EuFe4Pt4Al4 (I4/mmm)

The starting structure is that of CeFe4Al8 (I4/mmm), with Ce replaced by Eu, and the Al on one of its sites replaced by Pt.

Method
VASP relaxed the atoms and the lattice in PBE+U, with PBE PAW potentials (Al, Fe_pv, Eu, Pt), a 520 eV cutoff, Gaussian smearing of 0.1 eV, U = 6 eV on Eu f and 6×6×6 k-points along the computed cell's own vectors. The spins are collinear and spin–orbit coupling is left out, so no moment has an orbital part. An atom's moment is the part within a sphere round it, so the atoms' moments needn't add up to the cell's. In a test, such moments on V to Ni lay typically 0.2 to 0.4 μB from measured ordered moments. In a test, a search of spin orders like the one below ended with antiparallel spins for three in four known antiferromagnets, and with parallel ones for seven in eight ferromagnets.

Computing times, on virtual CPUs of a shared server
Method | k-points | Work | Runs | Total CPU time
PBE+U (VASP) | 6×6×6 | 1 cell of 13 atoms, relaxed | 8 | 19 h
A total includes any relaxation, mostly from another method's geometry, and further runs for band edges, spin states, other properties or references, whose cells and meshes can differ.

The PBE+U formation energy is against the pure elements, each relaxed by the same method, and has no fitted corrections. In a test on known compounds, such values lay typically 0.05 eV per atom from measured enthalpies, and over 0.18 in one case of ten. It doesn't show whether the crystal is stable against other compounds.

Results
Net spin moment of the 13-atom cell: PBE+U gives 2.68 μB
Formation energy: PBE+U gives −0.512 eV/atom
Volume: PBE+U gives 15.80 Å³ per atom

In PBE+U the state given has antiparallel spins that don't cancel, and no gap or one of under 0.1 eV. Its spins started with sizes of 3 μB on Fe and 7 μB on Eu. The crystal was first relaxed from a start with the spin of Eu opposed to those of the 3d metals, and two other patterns of signs were then tried at that geometry. The first state is the one given. The nearest other had parallel spins, with a net moment of 16.78 μB for this cell, and lay 3 meV per atom of Eu or Fe above it. So small a difference leaves the true order open. The relaxation kept the symmetry of the atoms and their starting spins. Any distortions of under 0.02 Å were then averaged out.

Structure
The crystal is tetragonal (I4/mmm). Its 13-atom cell in JSON:
{"lattice_angstrom": [[-4.5714, 4.5714, 2.4574], [4.5714, -4.5714, 2.4574], [4.5714, 4.5714, -2.4574]], "species": ["Al", "Al", "Al", "Al", "Fe", "Fe", "Fe", "Fe", "Eu", "Pt", "Pt", "Pt", "Pt"], "fractional": [[0.5, 0.2414, 0.7414], [0.2414, 0.5, 0.7414], [0.7586, 0.5, 0.2586], [0.5, 0.7586, 0.2586], [0.0, 0.0, 0.5], [0.5, 0.5, 0.5], [0.5, 0.0, 0.0], [0.0, 0.5, 0.0], [0.0, 0.0, 0.0], [0.0, 0.3344, 0.3344], [0.3344, 0.0, 0.3344], [0.6656, 0.0, 0.6656], [0.0, 0.6656, 0.6656]]}

Spin moments in μB, in the same order of atoms:
PBE+U: −0.04 −0.04 −0.04 −0.04 2.37 2.37 2.37 2.37 −6.67 0.11 0.11 0.11 0.11